Relaxed structures: Sc4AlN5

In Sc4AlN5, every Sc atom was replaced by Ga or Y. Each began in the structure of Sc4AlN5, and the atoms and the lattice relaxed within its symmetry.

Sc4AlN5 (R-3m), relaxed in BLYP (SIESTA):
{"group": "R-3m", "cell": {"a": 3.174, "c": 38.721}, "sites": [["Al", "3a", 0, 0, 0], ["N", "3b", 0, 0, 0.5], ["N", "6c", 0, 0, 0.0982], ["N", "6c", 0, 0, 0.3035], ["Sc", "6c", 0, 0, 0.2009], ["Sc", "6c", 0, 0, 0.3973]]}

Ga4AlN5 (R-3m), relaxed in BLYP (SIESTA):
{"group": "R-3m", "cell": {"a": 3.045, "c": 37.324}, "sites": [["Al", "3a", 0, 0, 0], ["Ga", "6c", 0, 0, 0.2004], ["Ga", "6c", 0, 0, 0.3988], ["N", "3b", 0, 0, 0.5], ["N", "6c", 0, 0, 0.0991], ["N", "6c", 0, 0, 0.3023]]}

Y4AlN5 (R-3m), relaxed in BLYP (SIESTA):
{"group": "R-3m", "cell": {"a": 3.424, "c": 41.45}, "sites": [["Al", "3a", 0, 0, 0], ["N", "3b", 0, 0, 0.5], ["N", "6c", 0, 0, 0.0968], ["N", "6c", 0, 0, 0.3058], ["Y", "6c", 0, 0, 0.2016], ["Y", "6c", 0, 0, 0.3951]]}

Ga4AlN5 (R-3m), held on the lattice of Sc4AlN5, relaxed in PBEsol (VASP):
{"group": "R-3m", "cell": {"a": 3.113, "c": 37.96}, "sites": [["Al", "3a", 0, 0, 0], ["Ga", "6c", 0, 0, 0.2003], ["Ga", "6c", 0, 0, 0.399], ["N", "3b", 0, 0, 0.5], ["N", "6c", 0, 0, 0.0993], ["N", "6c", 0, 0, 0.302]]}

Ga4AlN5 (R-3m), held on the lattice of Sc4AlN5, relaxed in BLYP (SIESTA):
{"group": "R-3m", "cell": {"a": 3.174, "c": 38.72}, "sites": [["Al", "3a", 0, 0, 0], ["Ga", "6c", 0, 0, 0.2004], ["Ga", "6c", 0, 0, 0.3987], ["N", "3b", 0, 0, 0.5], ["N", "6c", 0, 0, 0.099], ["N", "6c", 0, 0, 0.3026]]}
